Relaxed structures: InGa2As3

Films of InGa2As3 with (100) faces were cut to different thicknesses. Each has the bulk's composition, and bare surfaces. Indices refer to the conventional cell of the ordered crystal (Imm2). On the cubic axes of the simpler crystal in which Ga and In aren't told apart, (100) is of the type {110}. The in-plane lattice was held at the bulk's, and all atoms relaxed.

The (100) surface of InGa2As3 (Imm2), 4.1 Å film, relaxed in LDA (GPAW):
12
Lattice="5.7652 0 0 0 12.2036 0 0 0 15.0313" pbc="T T F"
As 4.168 2.15 6.233
As 4.168 10.054 6.233
As 3.975 6.102 6.263
In 3.121 0 7.218
Ga 3.094 4.069 7.247
Ga 3.094 8.134 7.247
Ga 0.211 2.033 7.785
In 0.239 6.102 7.814
Ga 0.211 10.171 7.785
As 1.092 0 8.769
As 1.285 3.952 8.799
As 1.285 8.252 8.799

The (100) surface of InGa2As3 (Imm2), 6.1 Å film, relaxed in LDA (GPAW):
18
Lattice="5.7652 0 0 0 12.2036 0 0 0 17.0615" pbc="T T F"
As 4.216 6.102 6.192
As 4.428 2.161 6.292
As 4.428 10.042 6.292
In 3.102 0 6.83
Ga 3.096 4.087 6.902
Ga 3.096 8.116 6.902
As 1.113 0 8.531
Ga 5.49 2.049 8.531
As 1.277 3.99 8.531
In 5.481 6.102 8.531
As 1.277 8.214 8.531
Ga 5.49 10.155 8.531
In 3.102 0 10.232
Ga 3.095 4.087 10.16
Ga 3.095 8.116 10.16
As 4.428 2.162 10.77
As 4.428 10.042 10.77
As 4.216 6.102 10.87

The (100) surface of InGa2As3 (Imm2), 8.1 Å film, relaxed in LDA (GPAW):
24
Lattice="5.7652 0 0 0 12.2036 0 0 0 19.0916" pbc="T T F"
As 4.201 6.102 6.181
As 4.426 2.169 6.262
As 4.426 10.035 6.262
In 3.177 0 6.935
Ga 3.154 4.085 7.008
Ga 3.154 8.119 7.008
Ga 5.609 2.057 8.403
In 5.6 6.102 8.399
Ga 5.609 10.146 8.403
As 1.171 0 8.543
As 1.355 3.986 8.615
As 1.355 8.218 8.615
As 4.238 2.116 10.477
As 4.053 6.102 10.549
As 4.238 10.088 10.477
In 2.718 0 10.693
Ga 2.727 4.044 10.689
Ga 2.727 8.159 10.689
Ga 0.271 2.017 12.084
Ga 0.271 10.186 12.084
In 0.294 6.102 12.157
As 1.544 3.933 12.83
As 1.544 8.27 12.83
As 1.318 0 12.911
